Relaxed structures: Cu2O

Films of Cu2O with (111) faces were cut to different thicknesses. Each has the bulk's composition, and bare surfaces. The in-plane lattice was held at the bulk's, and all atoms relaxed.

The (111) surface of Cu2O (Pn-3m), 5.0 Å film, relaxed in PBE (Quantum ESPRESSO):
12
Lattice="6.0769 0 0 -3.0385 5.2628 0 0 0 16.7313" pbc="T T F"
O 3.038 1.754 6.35
Cu 3.038 0.058 7.021
Cu 1.569 2.602 7.021
Cu 4.508 2.602 7.021
Cu 0 0 7.337
O 0 3.509 7.47
O 0 0 9.262
Cu 0 3.509 9.395
Cu 1.569 0.906 9.71
Cu 4.508 0.906 9.71
Cu 3.038 3.451 9.71
O 3.038 1.754 10.381

The (111) surface of Cu2O (Pn-3m), 7.5 Å film, relaxed in PBE (Quantum ESPRESSO):
18
Lattice="6.0769 0 0 -3.0385 5.2628 0 0 0 19.2189" pbc="T T F"
O 3.038 1.754 6.473
Cu 0 0 7.115
Cu 3.038 0.055 7.174
Cu 1.567 2.604 7.174
Cu 4.51 2.604 7.174
O 0 3.509 7.707
O 0 0 9.012
Cu 1.519 0.877 9.609
Cu 4.558 0.877 9.609
Cu 0 3.509 9.609
Cu 3.038 3.509 9.609
O 3.038 1.754 10.207
O 0 3.509 11.512
Cu 0 1.699 12.045
Cu -1.567 4.413 12.045
Cu 1.567 4.413 12.045
Cu 3.038 1.754 12.104
O 0 0 12.746

The (111) surface of Cu2O (Pn-3m), 10.0 Å film, relaxed in PBE (Quantum ESPRESSO):
24
Lattice="6.0769 0 0 -3.0385 5.2628 0 0 0 21.7065" pbc="T T F"
O 3.038 1.754 6.431
Cu 3.038 0.06 7.123
Cu 1.571 2.602 7.123
Cu 4.506 2.602 7.123
Cu 0 0 7.168
O 0 3.509 7.608
O 0 0 9.068
Cu 0 3.509 9.492
Cu 1.522 0.879 9.689
Cu 4.554 0.879 9.689
Cu 3.038 3.505 9.689
O 3.038 1.754 10.338
O 0 3.509 11.369
Cu 0 1.758 12.018
Cu -1.516 4.384 12.018
Cu 1.516 4.384 12.018
Cu 3.038 1.754 12.214
O 0 0 12.639
O 3.038 1.754 14.098
Cu 0 0 14.538
Cu -1.467 2.661 14.583
Cu 1.467 2.661 14.583
Cu 0 5.203 14.583
O 0 3.509 15.276

The (111) surface of Cu2O (Pn-3m), 12.4 Å film, relaxed in PBE (Quantum ESPRESSO):
30
Lattice="6.0769 0 0 -3.0385 5.2628 0 0 0 24.194" pbc="T T F"
O 3.038 1.754 6.448
Cu 0 0 7.149
Cu 3.038 0.057 7.139
Cu 1.568 2.603 7.139
Cu 4.509 2.603 7.139
O 0 3.509 7.646
O 0 0 9.051
Cu 0 3.509 9.537
Cu 1.513 0.873 9.664
Cu 4.564 0.873 9.664
Cu 3.038 3.516 9.664
O 3.038 1.754 10.244
O 0 3.509 11.418
Cu 0 1.754 12.097
Cu 3.038 1.754 12.097
Cu -1.519 4.386 12.097
Cu 1.519 4.386 12.097
O 0 0 12.776
O 3.038 1.754 13.95
Cu -1.513 2.635 14.53
Cu 1.513 2.635 14.53
Cu 0 5.255 14.53
Cu 0 0 14.657
O 0 3.509 15.143
O 0 0 16.548
Cu 0 3.509 17.045
Cu 1.568 0.906 17.055
Cu 4.508 0.906 17.055
Cu 3.038 3.452 17.055
O 3.038 1.754 17.747
